Relaxed structures: KMgF3

One point defect at a time was put into KMgF3: F vacancy; K vacancy; O interstitial. The perfect cell has 40 atoms. Its lattice was held, and the atoms relaxed.

A neutral F vacancy in KMgF3 (Pm-3m), 40-atom cell, spin-polarized, relaxed in PBEsol (VASP):
{"group": "P4/mmm", "cell": {"a": 7.969, "c": 7.969}, "sites": [["F", "1b", 0, 0, 0.5], ["F", "1c", 0.5, 0.5, 0], ["F", "1d", 0.5, 0.5, 0.5], ["F", "2e", 0, 0.5, 0.5], ["F", "2f", 0, 0.5, 0], ["F", "8s", 0, 0.2501, 0.2503], ["F", "8t", 0.2502, 0.5, 0.2503], ["K", "4j", 0.2533, 0.2533, 0], ["K", "4k", 0.25, 0.25, 0.5], ["Mg", "2g", 0, 0, 0.2509], ["Mg", "2h", 0.5, 0.5, 0.2507], ["Mg", "4i", 0, 0.5, 0.2499]]}

A neutral K vacancy in KMgF3 (Pm-3m), 40-atom cell, spin-polarized, relaxed in PBEsol (VASP):
{"group": "Pm-3m", "cell": {"a": 7.969}, "sites": [["F", "12i", 0, 0.2567, 0.2567], ["F", "12j", 0.251, 0.251, 0.5], ["K", "1b", 0.5, 0.5, 0.5], ["K", "3c", 0, 0.5, 0.5], ["K", "3d", 0, 0, 0.5], ["Mg", "8g", 0.2474, 0.2474, 0.2474]]}

A neutral O interstitial in KMgF3 (Pm-3m), 40-atom cell, relaxed in PBEsol (VASP):
41
Lattice="7.9691 -0.0001 0 -0.0001 7.9691 0 0 0 7.9691" pbc="T T T"
Mg 0.002 0.039 0
Mg 4.131 0.053 0
F 6.043 0.193 0
O 2.136 0.345 0
F 0.061 2.051 0
F 3.965 2.055 0
F 5.993 3.88 0
Mg 0.008 4.031 0
Mg 4.024 4.041 0
F 2.018 4.133 0
F 4.218 6.019 0
F 7.634 5.973 0
F 1.819 6.871 0
F 0.071 0 1.991
F 4.09 0.005 2.005
K 2.038 2.041 2.029
K 6.036 2.025 1.986
F 0.054 4.008 2.005
F 4.021 4.01 2.004
K 6.018 5.99 2.014
K 2.079 5.896 2.212
Mg 0.061 0.012 3.985
F 2.064 0.006 3.985
Mg 4.069 0.02 3.985
F 6.052 0.01 3.985
F 0.055 1.999 3.985
F 4.053 2.002 3.985
Mg 0.034 3.98 3.985
F 2.049 3.957 3.985
Mg 4.063 3.973 3.985
F 6.032 3.985 3.985
F 0.063 5.978 3.985
F 4.056 5.977 3.985
K 2.079 5.896 5.757
K 2.038 2.041 5.941
F 0.071 0 5.978
F 4.09 0.005 5.964
K 6.036 2.025 5.983
F 0.054 4.008 5.964
F 4.021 4.01 5.966
K 6.018 5.99 5.955
